Relaxed structures from a DFT study of O on C's site in C (Fd-3m)

They can include metastable forms and reference structures, such as a clean host or a free molecule. Learned potentials proposed many of the starting structures, and made any amorphous part.

A periodic cell (C127O, charge +2), relaxed in DD-RSH-CAM:
128
Lattice="7.1195 -7.1195 0 7.1195 0 7.1195 0 -7.1195 7.1195" pbc="T T T"
C 4.89 -3.999 1.342
C 3.122 -2.23 1.342
C 6.607 -5.717 1.405
C 1.396 -0.505 1.399
C 7.554 -8.457 2.228
C 5.781 -6.683 2.227
C 4.001 -4.894 2.224
C 2.225 -3.118 2.224
C 6.676 -7.562 3.122
C 4.889 -5.775 3.12
C 8.452 -5.787 3.122
C 3.117 -4.003 3.114
C 6.667 -3.997 3.121
C 1.345 -2.231 3.12
C 4.895 -2.225 3.113
C 3.123 -0.452 3.121
C 7.558 -10.234 4.004
C 5.781 -8.456 4.005
C 9.344 -8.454 4.007
C 4.004 -6.679 4.003
C 7.563 -6.675 4.009
C 2.226 -4.893 3.999
C 5.784 -4.894 4.007
C 4.005 -3.114 4.003
C 6.675 -9.343 4.896
C 4.896 -7.564 4.895
C 8.455 -7.565 4.897
C 3.124 -5.774 4.885
C 6.675 -5.784 4.897
C 10.233 -5.785 4.895
C 1.346 -3.997 4.886
C 4.896 -4.004 4.892
C 8.454 -4.005 4.896
C 3.116 -2.225 4.892
C 6.665 -2.232 4.886
C 4.888 -0.455 4.886
C 7.556 -12.012 5.782
C 5.781 -10.234 5.782
C 9.345 -10.229 5.782
C 4.003 -8.455 5.783
C 7.563 -8.453 5.784
C 11.119 -8.454 5.783
C 2.228 -6.68 5.78
C 5.784 -6.675 5.785
C 9.342 -6.674 5.785
C 4.008 -4.893 5.782
C 7.563 -4.895 5.785
C 5.783 -3.119 5.783
C 1.41 -5.71 6.601
C 6.593 -0.524 6.596
C 6.678 -11.118 6.676
C 4.896 -9.343 6.674
C 8.455 -9.341 6.673
C 3.121 -7.561 6.677
C 6.676 -7.564 6.674
C 10.232 -7.564 6.673
C 4.898 -5.784 6.673
C 8.454 -5.785 6.675
C 12.008 -5.787 6.676
C 3.125 -3.995 6.664
C 6.675 -4.007 6.674
C 10.233 -4.005 6.675
C 4.887 -2.232 6.663
C 8.451 -2.23 6.678
O 7.586 -13.794 7.582
C 5.782 -12.013 7.556
C 9.349 -12.008 7.569
C 4.004 -10.234 7.559
C 7.563 -10.229 7.563
C 11.123 -10.233 7.568
C 2.226 -8.456 7.557
C 5.784 -8.453 7.563
C 9.342 -8.453 7.564
C 12.898 -8.457 7.57
C 4.008 -6.674 7.564
C 7.563 -6.674 7.564
C 11.118 -6.674 7.564
C 5.784 -4.895 7.564
C 9.342 -4.895 7.563
C 7.563 -3.119 7.564
C 8.452 -11.118 8.45
C 6.675 -9.341 8.453
C 10.233 -9.343 8.453
C 4.898 -7.564 8.454
C 8.454 -7.563 8.453
C 12.007 -7.562 8.451
C 3.121 -5.786 8.451
C 6.676 -5.784 8.453
C 10.232 -5.783 8.454
C 4.896 -4.005 8.453
C 8.455 -4.007 8.454
C 6.677 -2.231 8.451
C 9.347 -13.785 9.349
C 7.569 -12.009 9.349
C 11.123 -12.012 9.345
C 5.783 -10.231 9.343
C 9.344 -10.233 9.345
C 12.9 -10.235 9.345
C 4.007 -8.454 9.344
C 7.563 -8.453 9.342
C 11.121 -8.456 9.345
C 5.784 -6.673 9.342
C 9.342 -6.674 9.342
C 7.563 -4.895 9.343
C 10.234 -11.124 10.234
C 8.454 -9.343 10.232
C 12.013 -9.344 10.234
C 6.675 -7.564 10.23
C 10.233 -7.563 10.232
C 4.896 -5.784 10.232
C 8.455 -5.783 10.231
C 6.675 -4.006 10.232
C 11.124 -13.788 11.123
C 9.344 -12.012 11.125
C 12.901 -12.013 11.123
C 7.567 -10.234 11.123
C 11.122 -10.234 11.124
C 5.783 -8.455 11.119
C 9.344 -8.455 11.123
C 7.563 -6.674 11.118
C 12.014 -11.124 12.013
C 10.234 -9.344 12.014
C 8.451 -7.56 12.007
C 6.678 -5.787 12.007
C 12.901 -13.786 12.901
C 11.121 -12.012 12.902
C 9.343 -10.234 12.902
C 7.568 -8.457 12.9

A periodic cell (C127O, charge +1, net moment 1 μB), relaxed in DD-RSH-CAM:
128
Lattice="7.1195 -7.1195 0 7.1195 0 7.1195 0 -7.1195 7.1195" pbc="T T T"
C 4.897 -4.008 1.337
C 3.112 -2.222 1.337
C 6.68 -5.729 1.39
C 1.388 -0.44 1.39
C 7.554 -8.439 2.213
C 5.798 -6.682 2.214
C 4.002 -4.896 2.221
C 2.221 -3.115 2.221
C 6.679 -7.56 3.116
C 4.897 -5.781 3.11
C 8.46 -5.78 3.129
C 3.114 -4.005 3.112
C 6.674 -3.998 3.12
C 1.339 -2.223 3.111
C 4.892 -2.228 3.107
C 3.122 -0.445 3.12
C 7.559 -10.234 4.003
C 5.783 -8.454 4.003
C 9.342 -8.454 4.003
C 4.003 -6.677 4.003
C 7.565 -6.673 4.01
C 2.221 -4.897 4.003
C 5.783 -4.896 4.003
C 4.001 -3.117 4.001
C 6.676 -9.343 4.894
C 4.896 -7.563 4.894
C 8.455 -7.565 4.896
C 3.112 -5.781 4.895
C 6.675 -5.784 4.895
C 10.236 -5.785 4.896
C 1.339 -4.008 4.895
C 4.892 -4.011 4.89
C 8.454 -4.003 4.896
C 3.109 -2.228 4.89
C 6.669 -2.25 4.868
C 4.87 -0.45 4.869
C 7.555 -12.024 5.798
C 5.783 -10.234 5.784
C 9.342 -10.234 5.784
C 4.003 -8.454 5.784
C 7.563 -8.453 5.785
C 11.111 -8.461 5.777
C 2.212 -6.682 5.799
C 5.784 -6.674 5.784
C 9.342 -6.674 5.785
C 4.003 -4.896 5.783
C 7.563 -4.895 5.785
C 5.777 -3.126 5.777
C 6.507 -0.614 6.505
C 6.679 -11.121 6.677
C 4.895 -9.343 6.674
C 8.455 -9.342 6.673
C 3.117 -7.56 6.677
C 6.675 -7.564 6.674
C 10.232 -7.567 6.671
C 4.897 -5.784 6.673
C 8.454 -5.784 6.674
C 12.018 -5.798 6.672
C 1.389 -5.728 6.678
C 3.123 -3.998 6.672
C 6.673 -4.007 6.671
C 10.235 -4.005 6.674
C 4.87 -2.25 6.668
C 8.441 -2.221 6.672
C 12.879 -8.478 7.543
C 5.798 -12.024 7.556
C 9.367 -11.99 7.571
C 4.003 -10.234 7.561
C 7.565 -10.228 7.565
C 11.117 -10.24 7.563
C 5.784 -8.454 7.563
C 9.342 -8.453 7.564
C 2.212 -8.439 7.556
C 4.008 -6.673 7.565
C 7.563 -6.674 7.564
C 11.122 -6.677 7.561
C 5.784 -4.894 7.563
C 9.342 -4.895 7.563
C 7.56 -3.115 7.561
O 7.715 -13.642 7.714
C 12.017 -7.566 8.439
C 6.673 -2.222 8.44
C 8.46 -11.109 8.458
C 6.675 -9.342 8.454
C 10.236 -9.342 8.453
C 4.897 -7.564 8.453
C 8.454 -7.564 8.453
C 3.13 -5.779 8.458
C 6.675 -5.785 8.453
C 10.234 -5.786 8.452
C 4.898 -4.003 8.453
C 8.453 -4.005 8.452
C 11.13 -12.008 9.349
C 5.783 -10.234 9.341
C 9.348 -10.226 9.348
C 12.904 -10.231 9.342
C 4.003 -8.454 9.342
C 7.563 -8.453 9.343
C 11.126 -8.452 9.342
C 5.784 -6.674 9.343
C 9.342 -6.675 9.343
C 7.562 -4.895 9.343
C 9.366 -13.785 9.367
C 7.572 -11.991 9.366
C 10.238 -11.12 10.237
C 8.454 -9.342 10.235
C 12.016 -9.342 10.233
C 6.673 -7.567 10.23
C 10.234 -7.563 10.233
C 4.898 -5.785 10.234
C 8.453 -5.786 10.233
C 6.676 -4.005 10.232
C 11.117 -13.794 11.117
C 9.348 -12.009 11.131
C 12.904 -12.015 11.127
C 7.562 -10.241 11.117
C 11.124 -10.231 11.126
C 5.777 -8.461 11.111
C 9.341 -8.452 11.126
C 7.561 -6.677 11.123
C 12.016 -11.124 12.015
C 10.233 -9.342 12.015
C 8.441 -7.566 12.016
C 6.673 -5.798 12.016
C 12.88 -13.814 12.88
C 11.126 -12.015 12.905
C 9.341 -10.231 12.905
C 7.542 -8.477 12.88

A periodic cell (C127O, charge -1, net moment 1 μB), relaxed in DD-RSH-CAM:
128
Lattice="7.1195 -7.1195 0 7.1195 0 7.1195 0 -7.1195 7.1195" pbc="T T T"
C 4.863 -3.985 1.329
C 3.122 -2.225 1.332
C 1.46 -0.427 1.322
C 6.491 -5.633 1.484
C 7.563 -8.406 2.181
C 5.751 -6.646 2.233
C 3.983 -4.887 2.231
C 2.216 -3.106 2.223
C 6.669 -7.542 3.096
C 4.863 -5.79 3.133
C 8.446 -5.783 3.105
C 3.101 -3.998 3.12
C 6.673 -3.99 3.128
C 1.329 -2.205 3.101
C 4.891 -2.22 3.117
C 3.122 -0.436 3.122
C 7.559 -10.231 4.007
C 5.785 -8.447 3.996
C 9.336 -8.447 4.002
C 3.991 -6.668 4.012
C 7.557 -6.667 3.998
C 2.217 -4.895 4.012
C 5.771 -4.891 4.008
C 3.995 -3.111 4.007
C 6.673 -9.342 4.895
C 4.897 -7.56 4.891
C 8.446 -7.56 4.891
C 3.122 -5.786 4.892
C 6.671 -5.778 4.893
C 10.223 -5.781 4.893
C 1.33 -4.018 4.913
C 4.891 -4.002 4.898
C 8.446 -3.998 4.894
C 3.102 -2.224 4.894
C 6.673 -2.232 4.885
C 4.863 -0.433 4.881
C 7.563 -12.055 5.832
C 5.785 -10.241 5.79
C 9.336 -10.235 5.791
C 4.016 -8.457 5.781
C 7.559 -8.452 5.785
C 11.102 -8.454 5.784
C 2.261 -6.672 5.773
C 5.785 -6.671 5.783
C 9.332 -6.672 5.785
C 4.005 -4.891 5.786
C 7.557 -4.889 5.785
C 5.772 -3.113 5.787
C 6.491 -0.589 6.53
C 6.669 -11.141 6.696
C 4.897 -9.347 6.678
C 8.446 -9.346 6.678
C 3.143 -7.569 6.669
C 6.672 -7.562 6.676
C 10.222 -7.561 6.676
C 1.46 -5.795 6.692
C 4.901 -5.78 6.676
C 8.448 -5.778 6.675
C 12.002 -5.784 6.68
C 3.123 -3.997 6.682
C 6.671 -3.997 6.675
C 10.224 -3.998 6.676
C 4.863 -2.238 6.685
C 8.447 -2.209 6.678
C 12.87 -8.457 7.542
O 7.972 -13.79 7.567
C 5.751 -12.005 7.592
C 9.38 -11.996 7.568
C 3.99 -10.225 7.57
C 7.557 -10.24 7.57
C 11.11 -10.236 7.564
C 2.26 -8.465 7.565
C 5.785 -8.454 7.567
C 9.332 -8.452 7.566
C 4.019 -6.671 7.567
C 7.56 -6.672 7.566
C 11.11 -6.671 7.567
C 5.785 -4.888 7.567
C 9.333 -4.888 7.567
C 7.557 -3.101 7.563
C 6.668 -2.201 8.438
C 8.446 -11.133 8.455
C 6.671 -9.345 8.459
C 10.223 -9.344 8.457
C 4.901 -7.562 8.458
C 8.448 -7.562 8.459
C 12.003 -7.558 8.453
C 3.143 -5.772 8.465
C 6.674 -5.78 8.458
C 10.222 -5.78 8.457
C 4.897 -3.995 8.455
C 8.445 -3.995 8.455
C 7.525 -12.01 9.347
C 5.771 -10.229 9.346
C 9.333 -10.235 9.347
C 12.904 -10.22 9.343
C 4.005 -8.451 9.347
C 7.557 -8.453 9.348
C 11.112 -8.449 9.345
C 9.333 -6.67 9.349
C 7.559 -4.889 9.349
C 9.381 -13.789 9.36
C 11.136 -12.004 9.353
C 5.785 -6.671 9.35
C 10.232 -11.12 10.237
C 8.446 -9.343 10.24
C 12.011 -9.336 10.233
C 6.672 -7.563 10.24
C 10.224 -7.561 10.24
C 4.897 -5.782 10.242
C 8.445 -5.783 10.242
C 6.672 -3.999 10.239
C 11.11 -13.793 11.121
C 9.333 -12.01 11.122
C 12.904 -12.014 11.137
C 7.548 -10.231 11.126
C 11.121 -10.231 11.126
C 9.333 -8.452 11.131
C 5.772 -8.449 11.125
C 7.557 -6.674 11.136
C 12.011 -11.124 12.021
C 10.233 -9.342 12.015
C 8.446 -7.559 12.028
C 6.668 -5.799 12.038
C 12.87 -13.815 12.901
C 11.112 -12.012 12.908
C 9.334 -10.226 12.905
C 7.525 -8.451 12.906

A periodic cell (C127O, charge -2), relaxed in DD-RSH-CAM:
128
Lattice="7.1195 -7.1195 0 7.1195 0 7.1195 0 -7.1195 7.1195" pbc="T T T"
C 6.545 -5.804 1.312
C 4.89 -4 1.329
C 3.148 -2.243 1.323
C 1.528 -0.598 1.486
C 7.616 -8.453 2.224
C 5.747 -6.676 2.24
C 4.002 -4.893 2.225
C 2.235 -3.115 2.223
C 6.688 -7.562 3.1
C 4.89 -5.79 3.117
C 8.462 -5.802 3.089
C 3.118 -4.005 3.114
C 6.683 -4.022 3.096
C 1.334 -2.233 3.123
C 4.909 -2.225 3.116
C 3.148 -0.432 3.133
C 7.582 -10.233 4.005
C 5.796 -8.453 3.999
C 9.354 -8.451 4.005
C 4.019 -6.672 3.995
C 7.57 -6.674 3.993
C 2.235 -4.895 4.004
C 5.79 -4.897 3.998
C 4.011 -3.114 4.004
C 6.686 -9.348 4.89
C 4.907 -7.565 4.89
C 8.46 -7.565 4.891
C 3.148 -5.795 4.874
C 6.684 -5.785 4.888
C 10.234 -5.784 4.888
C 1.334 -3.995 4.886
C 4.91 -4.002 4.893
C 8.46 -4.002 4.892
C 3.119 -2.222 4.895
C 6.682 -2.206 4.912
C 4.89 -0.438 4.891
C 7.616 -12.013 5.785
C 5.795 -10.239 5.784
C 9.354 -10.232 5.785
C 7.57 -8.455 5.782
C 11.121 -8.453 5.783
C 4.011 -8.449 5.788
C 5.792 -6.673 5.782
C 9.341 -6.673 5.78
C 2.254 -6.637 5.784
C 4.022 -4.891 5.781
C 7.567 -4.891 5.782
C 5.79 -3.108 5.788
C 1.531 -5.628 6.521
C 6.686 -11.138 6.676
C 4.906 -9.347 6.673
C 8.46 -9.347 6.673
C 3.124 -7.559 6.679
C 6.683 -7.565 6.672
C 10.229 -7.564 6.674
C 4.907 -5.782 6.674
C 8.457 -5.781 6.673
C 11.986 -5.774 6.665
C 3.149 -3.983 6.684
C 6.683 -3.998 6.676
C 10.234 -3.997 6.675
C 4.89 -2.227 6.68
C 8.462 -2.2 6.693
C 6.545 -0.422 6.697
C 9.374 -12.011 7.529
O 7.114 -13.788 7.56
C 5.745 -11.997 7.562
C 4.019 -10.243 7.567
C 7.569 -10.244 7.562
C 11.138 -10.223 7.561
C 2.253 -8.454 7.599
C 5.793 -8.455 7.564
C 9.341 -8.457 7.564
C 12.865 -8.468 7.567
C 4.013 -6.674 7.564
C 7.567 -6.673 7.565
C 11.106 -6.673 7.565
C 5.792 -4.891 7.564
C 9.341 -4.889 7.564
C 7.569 -3.102 7.565
C 8.462 -11.147 8.435
C 3.125 -5.788 8.449
C 6.684 -9.349 8.452
C 10.234 -9.35 8.454
C 4.908 -7.564 8.455
C 8.457 -7.566 8.457
C 11.986 -7.572 8.464
C 6.682 -5.781 8.457
C 10.228 -5.782 8.456
C 4.906 -3.999 8.455
C 8.46 -4 8.456
C 6.686 -2.209 8.452
C 9.372 -13.829 9.344
C 7.566 -12.06 9.296
C 11.131 -12.017 9.34
C 5.79 -10.238 9.341
C 9.34 -10.245 9.339
C 12.915 -10.228 9.344
C 4.022 -8.457 9.347
C 7.566 -8.456 9.347
C 11.109 -8.46 9.35
C 5.793 -6.674 9.346
C 9.342 -6.674 9.349
C 7.57 -4.892 9.347
C 10.239 -11.127 10.229
C 8.46 -9.345 10.236
C 12.019 -9.344 10.235
C 6.684 -7.561 10.24
C 10.234 -7.564 10.241
C 4.907 -5.782 10.238
C 8.46 -5.782 10.239
C 6.687 -3.999 10.238
C 11.138 -13.795 11.133
C 9.34 -12.018 11.111
C 12.916 -12.013 11.13
C 7.568 -10.233 11.124
C 11.124 -10.233 11.124
C 5.79 -8.449 11.129
C 9.339 -8.449 11.136
C 7.569 -6.672 11.136
C 12.019 -11.123 12.014
C 10.239 -9.339 12.018
C 8.462 -7.545 12.039
C 6.687 -5.786 12.029
C 12.865 -13.791 12.888
C 11.109 -12.007 12.898
C 9.34 -10.222 12.908
C 7.565 -8.406 12.952

A periodic cell (C127O), relaxed in DD-RSH-CAM:
128
Lattice="7.1195 -7.1195 0 7.1195 0 7.1195 0 -7.1195 7.1195" pbc="T T T"
C 4.866 -3.985 1.338
C 3.12 -2.225 1.335
C 1.438 -0.442 1.336
C 6.513 -5.63 1.487
C 7.559 -8.417 2.195
C 5.76 -6.652 2.233
C 3.985 -4.888 2.23
C 2.217 -3.108 2.224
C 6.671 -7.544 3.104
C 4.866 -5.781 3.133
C 8.449 -5.779 3.112
C 3.102 -4 3.119
C 6.665 -3.987 3.131
C 1.332 -2.21 3.106
C 4.888 -2.22 3.116
C 3.119 -0.439 3.12
C 7.555 -10.23 4.006
C 5.784 -8.448 3.998
C 9.336 -8.447 4.003
C 3.993 -6.673 4.011
C 7.56 -6.667 4.002
C 2.217 -4.894 4.011
C 5.773 -4.89 4.012
C 3.993 -3.111 4.007
C 6.671 -9.342 4.896
C 4.897 -7.561 4.893
C 8.448 -7.559 4.895
C 3.12 -5.783 4.893
C 6.671 -5.779 4.896
C 10.227 -5.778 4.896
C 1.331 -4.012 4.908
C 4.887 -4.003 4.898
C 8.449 -3.998 4.895
C 3.102 -2.223 4.895
C 6.665 -2.237 4.882
C 4.866 -0.441 4.881
C 7.559 -12.044 5.82
C 5.784 -10.24 5.79
C 9.336 -10.234 5.79
C 4.013 -8.457 5.781
C 7.558 -8.452 5.785
C 11.105 -8.454 5.784
C 2.251 -6.677 5.776
C 5.784 -6.672 5.785
C 9.335 -6.669 5.785
C 4.003 -4.891 5.787
C 7.558 -4.889 5.784
C 5.772 -3.115 5.786
C 6.514 -0.592 6.527
C 6.672 -11.134 6.693
C 4.897 -9.345 6.677
C 8.447 -9.343 6.678
C 3.138 -7.567 6.67
C 6.673 -7.561 6.677
C 10.223 -7.561 6.676
C 1.437 -5.781 6.678
C 4.899 -5.779 6.675
C 8.448 -5.779 6.675
C 12.007 -5.784 6.681
C 3.118 -3.998 6.68
C 6.671 -3.999 6.674
C 10.226 -3.999 6.676
C 4.866 -2.237 6.677
C 8.448 -2.216 6.675
C 12.879 -8.457 7.549
O 7.873 -13.791 7.567
C 5.759 -12.003 7.585
C 9.37 -12.001 7.574
C 3.993 -10.227 7.565
C 7.56 -10.236 7.571
C 11.112 -10.235 7.568
C 2.252 -8.462 7.56
C 5.784 -8.453 7.567
C 9.335 -8.453 7.568
C 4.017 -6.671 7.567
C 7.56 -6.671 7.568
C 11.113 -6.67 7.567
C 5.784 -4.888 7.566
C 9.335 -4.89 7.565
C 7.56 -3.105 7.563
C 6.672 -2.207 8.44
C 8.449 -11.126 8.458
C 6.672 -9.342 8.459
C 10.227 -9.342 8.458
C 4.899 -7.562 8.459
C 8.448 -7.563 8.458
C 12.007 -7.557 8.453
C 3.138 -5.775 8.463
C 6.673 -5.779 8.457
C 10.222 -5.781 8.457
C 4.898 -3.996 8.457
C 8.448 -3.998 8.455
C 5.773 -10.226 9.348
C 9.337 -10.233 9.348
C 12.905 -10.221 9.343
C 4.003 -8.451 9.346
C 7.559 -8.453 9.35
C 11.118 -8.449 9.345
C 5.784 -6.67 9.349
C 9.334 -6.673 9.348
C 7.559 -4.889 9.348
C 9.37 -13.783 9.356
C 7.54 -12.004 9.353
C 11.133 -12.005 9.352
C 10.234 -11.12 10.237
C 8.45 -9.343 10.238
C 12.012 -9.338 10.233
C 6.671 -7.563 10.239
C 10.227 -7.563 10.237
C 4.897 -5.781 10.241
C 8.448 -5.782 10.239
C 6.671 -4 10.237
C 11.111 -13.789 11.122
C 9.337 -12.008 11.125
C 12.904 -12.014 11.135
C 7.553 -10.231 11.125
C 11.122 -10.231 11.127
C 5.772 -8.452 11.123
C 9.337 -8.452 11.128
C 7.56 -6.675 11.132
C 12.013 -11.124 12.019
C 10.233 -9.341 12.015
C 8.448 -7.562 12.022
C 6.671 -5.798 12.03
C 12.88 -13.809 12.9
C 11.117 -12.011 12.909
C 9.337 -10.228 12.904
C 7.539 -8.458 12.899

A periodic cell (C127O), relaxed in HSE06:
128
Lattice="7.1195 -7.1195 0 7.1195 0 7.1195 0 -7.1195 7.1195" pbc="T T T"
C 6.682 -5.684 1.333
C 4.894 -4.001 1.336
C 3.137 -2.255 1.339
C 1.494 -0.62 1.492
C 7.581 -8.483 2.239
C 5.819 -6.677 2.196
C 4.01 -4.901 2.226
C 2.23 -3.133 2.233
C 6.693 -7.568 3.105
C 4.909 -5.789 3.107
C 8.459 -5.793 3.113
C 3.12 -4.018 3.121
C 6.68 -4.001 3.122
C 1.337 -2.254 3.136
C 4.9 -2.233 3.117
C 3.134 -0.451 3.135
C 7.565 -10.244 4.013
C 5.788 -8.452 4
C 9.348 -8.465 4.013
C 4.006 -6.68 4.009
C 7.569 -6.678 4.004
C 2.223 -4.901 4.013
C 5.788 -4.902 4.004
C 4.006 -3.124 4.008
C 6.677 -9.342 4.894
C 4.897 -7.567 4.897
C 8.46 -7.569 4.897
C 3.106 -5.789 4.91
C 6.678 -5.792 4.895
C 10.239 -5.791 4.896
C 1.335 -4.001 4.895
C 4.895 -4.018 4.896
C 8.458 -4.013 4.897
C 6.678 -2.254 4.88
C 3.117 -2.233 4.9
C 4.883 -0.45 4.883
C 7.56 -11.987 5.776
C 5.78 -10.224 5.783
C 9.345 -10.235 5.789
C 3.998 -8.453 5.79
C 7.566 -8.454 5.786
C 11.121 -8.464 5.786
C 2.192 -6.678 5.822
C 5.785 -6.678 5.787
C 9.347 -6.679 5.786
C 4.002 -4.902 5.791
C 7.566 -4.903 5.787
C 5.782 -3.133 5.784
C 6.526 -0.619 6.525
C 6.671 -11.102 6.671
C 4.893 -9.342 6.677
C 8.459 -9.34 6.677
C 3.105 -7.568 6.694
C 6.677 -7.567 6.677
C 10.239 -7.569 6.676
C 4.894 -5.792 6.679
C 8.459 -5.791 6.677
C 12.022 -5.793 6.677
C 1.331 -5.688 6.685
C 3.122 -4.001 6.681
C 6.676 -4.017 6.677
C 10.239 -4.013 6.678
C 4.88 -2.254 6.679
C 8.453 -2.236 6.683
O 7.562 -13.466 7.567
C 5.774 -11.986 7.561
C 9.357 -11.986 7.574
C 4.012 -10.245 7.568
C 7.566 -10.222 7.568
C 11.12 -10.243 7.568
C 2.239 -8.484 7.583
C 5.783 -8.454 7.568
C 9.348 -8.454 7.568
C 12.894 -8.483 7.554
C 4.002 -6.679 7.572
C 7.566 -6.678 7.568
C 11.13 -6.679 7.565
C 5.785 -4.904 7.569
C 9.347 -4.903 7.567
C 7.566 -3.128 7.568
C 12.031 -7.567 8.443
C 8.465 -11.102 8.464
C 6.677 -9.34 8.459
C 10.242 -9.342 8.459
C 4.896 -7.569 8.46
C 8.458 -7.566 8.459
C 3.113 -5.793 8.459
C 6.677 -5.792 8.46
C 10.241 -5.791 8.457
C 4.896 -4.013 8.458
C 8.459 -4.017 8.46
C 6.683 -2.236 8.453
C 11.124 -12.02 9.349
C 5.787 -10.235 9.347
C 12.906 -10.241 9.346
C 11.133 -8.453 9.346
C 5.784 -6.679 9.35
C 9.347 -6.678 9.349
C 7.565 -4.903 9.35
C 9.36 -13.82 9.362
C 7.572 -11.986 9.36
C 9.351 -10.224 9.354
C 4.011 -8.465 9.351
C 7.566 -8.454 9.35
C 10.238 -11.126 10.238
C 8.458 -9.342 10.242
C 12.02 -9.347 10.235
C 6.676 -7.569 10.239
C 10.239 -7.566 10.239
C 4.896 -5.791 10.24
C 8.457 -5.792 10.241
C 6.677 -4.012 10.239
C 11.126 -13.803 11.129
C 9.346 -12.02 11.126
C 12.904 -12.02 11.13
C 7.566 -10.245 11.122
C 11.125 -10.235 11.127
C 5.784 -8.465 11.123
C 9.344 -8.453 11.136
C 7.563 -6.679 11.132
C 12.016 -11.126 12.017
C 10.235 -9.347 12.021
C 8.443 -7.568 12.031
C 6.677 -5.793 12.022
C 12.893 -13.819 12.895
C 11.127 -12.02 12.906
C 9.344 -10.241 12.909
C 7.552 -8.484 12.896

A periodic cell (C127O), relaxed in DD-RSH-CAM:
128
Lattice="7.1195 -7.1195 0 7.1195 0 7.1195 0 -7.1195 7.1195" pbc="T T T"
C 6.685 -5.683 1.33
C 4.895 -4.001 1.336
C 3.137 -2.255 1.339
C 1.494 -0.62 1.492
C 7.582 -8.483 2.239
C 5.82 -6.677 2.195
C 4.01 -4.901 2.226
C 2.23 -3.133 2.233
C 6.694 -7.568 3.105
C 4.91 -5.789 3.106
C 8.458 -5.793 3.112
C 3.12 -4.018 3.121
C 6.68 -4.001 3.122
C 1.337 -2.254 3.137
C 4.9 -2.233 3.117
C 3.134 -0.451 3.134
C 7.565 -10.244 4.014
C 5.788 -8.452 4
C 9.348 -8.465 4.013
C 4.006 -6.68 4.009
C 7.569 -6.678 4.003
C 2.223 -4.901 4.013
C 5.788 -4.902 4.004
C 4.006 -3.124 4.008
C 6.677 -9.342 4.893
C 4.897 -7.567 4.897
C 8.46 -7.569 4.896
C 3.105 -5.789 4.91
C 6.678 -5.792 4.895
C 10.239 -5.791 4.896
C 1.335 -4.001 4.895
C 4.895 -4.018 4.896
C 8.458 -4.013 4.897
C 6.678 -2.254 4.88
C 3.117 -2.233 4.9
C 4.883 -0.45 4.883
C 7.56 -11.987 5.777
C 5.78 -10.224 5.783
C 9.345 -10.235 5.789
C 3.997 -8.453 5.79
C 7.565 -8.454 5.786
C 11.121 -8.464 5.786
C 2.191 -6.678 5.823
C 5.785 -6.678 5.787
C 9.347 -6.679 5.786
C 4.001 -4.901 5.791
C 7.566 -4.904 5.787
C 5.782 -3.133 5.784
C 6.526 -0.619 6.525
C 6.671 -11.101 6.671
C 4.893 -9.342 6.677
C 8.459 -9.34 6.677
C 3.104 -7.568 6.694
C 6.677 -7.567 6.677
C 10.239 -7.569 6.676
C 4.894 -5.792 6.679
C 8.459 -5.791 6.677
C 12.022 -5.793 6.678
C 1.328 -5.688 6.688
C 3.122 -4.001 6.681
C 6.676 -4.017 6.677
C 10.239 -4.013 6.678
C 4.88 -2.254 6.679
C 8.453 -2.236 6.683
O 7.562 -13.464 7.567
C 5.774 -11.986 7.561
C 9.357 -11.986 7.573
C 4.012 -10.245 7.568
C 7.566 -10.222 7.568
C 11.12 -10.244 7.568
C 2.239 -8.485 7.584
C 5.783 -8.454 7.568
C 9.348 -8.454 7.568
C 12.894 -8.483 7.554
C 4.001 -6.679 7.572
C 7.566 -6.678 7.568
C 11.131 -6.679 7.565
C 5.785 -4.904 7.569
C 9.347 -4.903 7.567
C 7.566 -3.128 7.568
C 12.032 -7.567 8.443
C 8.465 -11.102 8.465
C 6.677 -9.34 8.459
C 10.242 -9.342 8.458
C 4.897 -7.569 8.46
C 8.458 -7.566 8.459
C 3.113 -5.793 8.458
C 6.677 -5.792 8.46
C 10.241 -5.792 8.457
C 4.896 -4.013 8.457
C 8.459 -4.017 8.46
C 6.683 -2.236 8.453
C 11.123 -12.02 9.349
C 5.787 -10.235 9.347
C 12.906 -10.241 9.346
C 11.134 -8.453 9.346
C 5.784 -6.679 9.35
C 9.347 -6.678 9.349
C 7.565 -4.903 9.35
C 9.359 -13.821 9.361
C 7.572 -11.986 9.359
C 9.351 -10.223 9.354
C 4.011 -8.465 9.351
C 7.566 -8.454 9.35
C 10.238 -11.126 10.238
C 8.458 -9.342 10.243
C 12.021 -9.347 10.235
C 6.676 -7.569 10.239
C 10.239 -7.566 10.239
C 4.896 -5.791 10.24
C 8.457 -5.792 10.241
C 6.677 -4.012 10.24
C 11.126 -13.804 11.129
C 9.346 -12.02 11.126
C 12.904 -12.02 11.13
C 7.566 -10.245 11.122
C 11.125 -10.235 11.127
C 5.784 -8.465 11.123
C 9.344 -8.453 11.136
C 7.563 -6.679 11.133
C 12.016 -11.126 12.017
C 10.235 -9.347 12.021
C 8.442 -7.568 12.031
C 6.677 -5.793 12.022
C 12.893 -13.819 12.895
C 11.127 -12.02 12.906
C 9.344 -10.241 12.909
C 7.551 -8.484 12.896
